Orthorhombic CdSSe4 from first principles

This crystal was built from CdSO4 (Pmn21) by replacing O by Se.

How was it computed?
We optimised the atoms and lattice with plane-wave PBEsol in VASP, keeping the symmetry. We then ran the hybrid HSE06@PBE (GPAW) on the result.

Computing times, on virtual CPUs of a shared server
Method | k-points | One run
PBEsol (VASP) | 4×6×6 | not given
HSE06@PBE (GPAW) | 2×3×3 | 3.5 min on 6 CPUs
One run is the wall time to compute the 12-atom cell from scratch, at fixed geometry with those k-points, plus any analysis of its bands, orbitals and charges, which differs between methods.

An atom moved by 3.1 Å as the cell relaxed, so its bonds may not be those that it was built with. The cell's proportions changed by 35% as it relaxed. A machine-learned potential finds that this structure, once disturbed, distorts and gains at least 9 meV per atom. The formation energy's elemental references include the S8 molecule.

Where are the atoms?
{"space_group": "Pmn21 (No. 31)", "abc_angstrom": [7.586, 7.406, 6.97], "angles": [90, 90, 90], "sites": [["Se", "4b", 0.2265, 0.3457, 0.0212], ["Se", "2a", 0, 0.4023, 0.7867], ["Se", "2a", 0, 0.8461, 0.0364], ["S", "2a", 0, 0.7178, 0.7603], ["Cd", "2a", 0, 0.5597, 0.2698]]}

Cd has 5 Se at 2.67 to 2.91 Å.

What does the calculation predict?
Property | PBEsol | HSE06@PBE
Band gap (eV) | 0.70 | 1.45
Formation energy (eV/atom) | 0.011 | n/a
Volume per atom (Å³) | 32.63 | n/a
Harmonic-mean electron mass (m_e) | 0.415 | n/a
Harmonic-mean hole mass (m_e) | 0.54 | n/a

In PBEsol the gap is direct; the valence edge is mainly Se p and S p; the conduction edge is mainly Se p. Local-orbital PBEsol+D3 in the program GPAW disagrees on the harmonic-mean electron mass, giving 0.523 m_e. The machine-learned potential SevenNet-0 has no result, as it relaxes the crystal to another structure.